Relaxed structures: BaCuCoAs2

Films of BaCuCoAs2 with (100) faces were cut to different thicknesses. Each has the bulk's composition, and bare surfaces. The in-plane lattice was held at the bulk's, and all atoms relaxed.

The (100) surface of BaCuCoAs2 (I-4m2), 6.2 Å film, spin-polarized, relaxed in PBE (VASP):
15
Lattice="12.2035 0 0 0 4.1303 0 0 0 17.1301" pbc="T T F"
As 2.423 2.065 6.167
Ba 5.799 2.065 6.276
Co 3.134 0 6.803
As 10.318 2.065 7.133
Cu 9.227 0 7.217
Ba 0.354 0 8.565
As 4.553 0 8.565
As 7.189 0 8.565
Cu 3.113 2.065 8.565
Co 8.415 2.065 8.565
Cu 9.227 0 9.913
As 10.318 2.065 9.997
Co 3.134 0 10.327
Ba 5.799 2.065 10.855
As 2.423 2.065 10.963
